Relaxed structures: MgCoCuO4

One point defect at a time was put into MgCoCuO4: O vacancy (3-fold site); O vacancy (4-fold site); Co vacancy. The perfect cell has 28 atoms. Its lattice was held, and the atoms relaxed.

MgCoCuO4 (Imma), spin-polarized, relaxed in r2SCAN:
{"group": "Imma", "cell": {"a": 5.751, "b": 5.796, "c": 8.234}, "sites": [["Co", "4d", 0.25, 0.25, 0.75], ["Cu", "4a", 0, 0, 0], ["Mg", "4e", 0, 0.25, 0.3774], ["O", "8h", 0, 0.0311, 0.7578], ["O", "8i", 0.2314, 0.25, 0.9802]]}

MgCoCuO4 (Imma), spin-polarized, relaxed in PBEsol (doubtful):
{"group": "Imma", "cell": {"a": 5.652, "b": 5.669, "c": 8.679}, "sites": [["Co", "4b", 0, 0, 0.5], ["Cu", "4d", 0.25, 0.25, 0.75], ["Mg", "4e", 0, 0.25, 0.1428], ["O", "8h", 0, 0.0251, 0.716], ["O", "8i", 0.2181, 0.25, 0.4903]]}

A neutral O vacancy (3-fold site) in MgCoCuO4 (Imma), 28-atom cell, spin-polarized, relaxed in r2SCAN (doubtful):
27
Lattice="0 -5.7956 0 5.7512 0 0 0 0 8.2342" pbc="T T T"
Cu 0 -2.962 0.022
O 1.307 -1.506 0.188
O 4.445 -1.506 0.188
Mg 2.876 -4.255 0.927
Co 1.481 -1.389 2.01
Co 4.27 -1.389 2.01
O 2.876 -2.634 2.058
O 0 -0.333 2.129
O 2.876 -5.725 2.158
Mg 0 -5.119 3.774
O 1.528 -1.336 3.921
O 4.223 -1.336 3.921
Cu 2.876 -5.672 4.086
Cu 2.876 -2.773 4.141
O 1.585 -4.19 4.253
O 4.166 -4.19 4.253
Mg 0 -1.618 5.104
O 0 -5.583 5.846
O 2.876 -5.602 6.067
Co 1.442 -4.327 6.135
Co 4.309 -4.327 6.135
O 0 -3.125 6.175
O 2.876 -3.049 6.189
Mg 2.876 -1.383 7.243
O 1.303 -4.423 8.023
O 4.448 -4.423 8.023
Cu 0 -0.043 8.164

A neutral O vacancy (3-fold site) in MgCoCuO4 (Imma), 28-atom cell, spin-polarized, relaxed in PBEsol (doubtful):
27
Lattice="0 -5.6522 0 5.6694 0 0 0 0 8.6789" pbc="T T T"
Cu 0 -2.889 0.016
O 1.277 -1.428 0.276
O 4.392 -1.428 0.276
Mg 2.835 -4.141 0.922
O 2.835 -2.545 2.081
Co 1.416 -1.292 2.106
Co 4.253 -1.292 2.106
O 0 -0.14 2.191
O 2.835 -0.018 2.157
Mg 0 -5.072 4.035
O 1.461 -1.243 3.999
O 4.209 -1.243 3.999
Cu 2.835 -5.483 4.307
Cu 2.835 -2.644 4.301
O 1.531 -4.014 4.643
O 4.139 -4.014 4.643
Mg 0 -1.762 5.243
O 0 -5.529 6.137
O 2.835 -5.488 6.417
Co 1.425 -4.261 6.506
Co 4.245 -4.261 6.506
O 0 -3.063 6.608
O 2.835 -3.026 6.718
Mg 2.835 -1.342 7.703
O 1.287 -4.395 8.372
O 4.382 -4.395 8.372
Cu 0 -0.075 8.616

A neutral O vacancy (4-fold site) in MgCoCuO4 (Imma), 28-atom cell, spin-polarized, relaxed in PBEsol (doubtful):
27
Lattice="0 -5.6522 0 5.6694 0 0 0 0 8.6789" pbc="T T T"
Cu 0.01 -5.647 0.03
Cu 0.01 -2.831 0.03
O 1.272 -1.413 0.29
O 4.349 -1.413 0.328
Mg 2.826 -4.239 0.996
O 2.799 -2.669 2.206
Co 1.387 -1.413 2.236
Co 4.229 -1.413 2.184
O 2.799 -0.157 2.206
O 5.625 -2.655 2.275
O 5.625 -0.171 2.275
Mg 0.086 -4.239 3.381
O 1.458 -1.413 4.041
O 4.107 -1.413 4.083
Cu 2.872 -5.64 4.363
Cu 2.872 -2.838 4.363
O 1.633 -4.239 4.579
Mg 5.648 -1.413 5.261
O 5.653 -5.437 6.327
O 5.653 -3.041 6.327
O 2.878 -5.485 6.461
Co 1.423 -4.239 6.454
Co 4.257 -4.239 6.484
O 2.878 -2.993 6.461
Mg 2.83 -1.413 7.707
O 1.324 -4.239 8.329
O 4.424 -4.239 8.513

A neutral Co vacancy in MgCoCuO4 (Imma), 28-atom cell, spin-polarized, relaxed in r2SCAN:
{"group": "P2/m", "cell": {"a": 5.751, "b": 5.796, "c": 8.234, "beta": 90.0}, "sites": [["Co", "1d", 0.5, 0, 0], ["Co", "1f", 0, 0.5, 0.5], ["Co", "1h", 0.5, 0.5, 0.5], ["Cu", "4o", 0.2504, 0.2466, 0.2483], ["Mg", "2m", 0.2438, 0, 0.6213], ["Mg", "2n", 0.2532, 0.5, 0.8745], ["O", "2m", 0.0421, 0, 0.2686], ["O", "2m", 0.4904, 0, 0.2314], ["O", "2n", 0.0194, 0.5, 0.2699], ["O", "2n", 0.4826, 0.5, 0.2744], ["O", "4o", 0.2539, 0.2879, 0.495], ["O", "4o", 0.2819, 0.2296, 0.0163]]}

A neutral Co vacancy in MgCoCuO4 (Imma), 28-atom cell, spin-polarized, relaxed in PBEsol (doubtful):
{"group": "P2/m", "cell": {"a": 5.669, "b": 5.652, "c": 8.679, "beta": 90.0}, "sites": [["Co", "1b", 0, 0.5, 0], ["Co", "1c", 0, 0, 0.5], ["Co", "1e", 0.5, 0.5, 0], ["Cu", "4o", 0.247, 0.2484, 0.2515], ["Mg", "2m", 0.2596, 0, 0.8725], ["Mg", "2n", 0.2424, 0.5, 0.6264], ["O", "2m", 0.0037, 0, 0.7194], ["O", "2m", 0.4558, 0, 0.2445], ["O", "2n", 0.0204, 0.5, 0.2194], ["O", "2n", 0.491, 0.5, 0.2168], ["O", "4o", 0.2193, 0.2341, 0.4795], ["O", "4o", 0.2476, 0.2828, 0.0074]]}
